Crystal record: Ta4Rh3Co9 (P-6m2)

The starting structure is that of Ta4Rh3Pd9 (P-6m2), with Pd replaced by Co.

Method
VASP relaxed the atoms and the lattice in PBE, with PBE PAW potentials (Co, Rh_pv, Ta_pv), a 520 eV cutoff, Gaussian smearing of 0.1 eV and 6×6×3 k-points along the computed cell's own vectors. The spins are collinear and spin–orbit coupling is left out, so no moment has an orbital part. An atom's moment is the part within a sphere round it, so the atoms' moments needn't add up to the cell's.

Computing times, on virtual CPUs of a shared Intel Xeon server
Method | k-points | Work | Runs | Total CPU time
PBE (VASP) | 6×6×3 | 1 cell of 16 atoms, relaxed | 4 | 4.4 h
A total includes any relaxation, mostly from another method's geometry, and further runs for band edges, spin states, other properties or references, whose cells and meshes can differ.

The PBE formation energy is against the pure elements, each relaxed by the same method, and has no fitted corrections. In a test on known compounds, such values lay typically 0.05 eV per atom from measured enthalpies, and over 0.18 in one case of ten. It doesn't show whether the crystal is stable against other compounds.

Structure
The crystal is hexagonal (P-6m2). Its 16-atom cell in fractional coordinates:
a, b, c = 5.285, 5.285, 8.452 Å; α, β, γ = 90°, 90°, 120°
Co 0.4885 0.5115 0
Co 0.4885 0.9771 0
Co 0.0229 0.5115 0
Co 0.6605 0.8302 0.7563
Co 0.1698 0.8302 0.7563
Co 0.1698 0.3395 0.7563
Co 0.6605 0.8302 0.2437
Co 0.1698 0.8302 0.2437
Co 0.1698 0.3395 0.2437
Rh 0.8376 0.1624 0.5
Rh 0.8376 0.6752 0.5
Rh 0.3248 0.1624 0.5
Ta 0.3333 0.6667 0.5
Ta 0 0 0
Ta 0.6667 0.3333 0.7627
Ta 0.6667 0.3333 0.2373

Spin moments in μB, in the same order of atoms:
PBE: 0.00 0.00 0.00 0.00 0.00 0.00 0.00 0.00 0.00 0.00 0.00 0.00 0.00 0.00 0.00 0.00

Results
Property | Method and value
Net spin moment of the 16-atom cell | PBE gives 0.00 μB
Formation energy | PBE gives −0.292 eV/atom
Volume | PBE gives 12.78 Å³ per atom

In PBE the state given has no atom with a moment of 0.1 μB or more, and no gap or one of under 0.1 eV. Its spins started with sizes of 2.5 μB on Co. The crystal was first relaxed from a start with parallel spins, and two other patterns of signs were then tried at that geometry. Both ended with much the same moments as the first. An order that wasn't tried may lie lower. The relaxation kept the symmetry of the atoms and their starting spins. Any distortions of under 0.02 Å were then averaged out.